Relaxed structures: MoAsBr

In MoAsBr, every Mo atom was replaced by Cr, Ru or W. Each began in the structure of MoAsBr, and the atoms and the lattice relaxed within its symmetry.

RuAsBr (P-6m2), held on the lattice of MoAsBr, spin-polarized, relaxed in rev-vdW-DF2 (VASP):
{"group": "P-6m2", "cell": {"a": 3.184, "c": 13.599}, "sites": [["As", "2g", 0, 0, 0.3731], ["Br", "2h", "1/3", "2/3", 0.1405], ["Ru", "1a", 0, 0, 0], ["Ru", "1d", "1/3", "2/3", 0.5]]}
